Orthorhombic Hg2MgZnSe2Te2 from first principles

This crystal was derived from PbCdSeTe (Pmm2; itself made from CdSe by substitution) by replacing Pb by Hg, then replacing Cd by Zn, then making a 1 + 1 superlattice of Zn and Mg (001) planes ({001} on the underlying tetragonal axes).

How was it computed?
The geometry is from PBE (VASP, 450 eV cutoff) under symmetry constraints. Single-point runs followed with the hybrid HSE06 (VASP) and r2SCAN (VASP). Values from the machine-learned potential PET-OMAD-S follow a separate relaxation.

Computing times, on virtual CPUs of a shared server
Method | k-points | One run
PBE (VASP) | 6×6×2 | 2.4 min on 1 CPU
r2SCAN (VASP) | 6×6×2 | 8 min on 2 CPUs
HSE06 (VASP) | 3×3×1 | 4.5 min on 1 CPU
PET-OMAD-S | n/a | under 1 s on 1 CPU
One run is the wall time to compute the 8-atom cell from scratch, at fixed geometry with those k-points, plus any analysis of its bands, orbitals and charges, which differs between methods.

Spin-orbit coupling is left out of the properties listed below, though the crystal holds Hg and Te.

Where are the atoms?
The crystal is orthorhombic (Pmm2). Its primitive cell in POSCAR format:
Hg2MgZnSe2Te2
1.0
4.4351 0 0
0 4.4615 0
0 0 12.5322
Se Mg Zn Te Hg
2 1 1 2 2
Direct
0 0.5 0.3712
0 0.5 0.8594
0.5 0.5 0.2611
0.5 0.5 0.7578
0.5 0 0.1272
0.5 0 0.6392
0 0 0.4981
0 0 0.9862

Mg has 2 Se at 2.61 and 2 Te at 2.79 Å; Zn has 2 Se at 2.56 and 2 Te at 2.68 Å; Hg has 2 Se at 2.74 and 2 Te at 2.84 Å.

What does the calculation predict?
Property | Method and value
Band gap (eV) | PBE gives 0.05, HSE06 gives 0.83, r2SCAN gives 0.41
Formation energy (eV/atom) | PBE gives −0.473, PET-OMAD-S gives −0.445
Volume per atom (Å³) | PBE gives 31.00, PET-OMAD-S gives 29.37
Bulk modulus (GPa) | PET-OMAD-S gives 46

The PBE gap is so narrow that the bands may be crossed or inverted.

What is known of its stability?
At 0 K, PET-OMAD-S finds no imaginary vibration in a supercell of 32 atoms.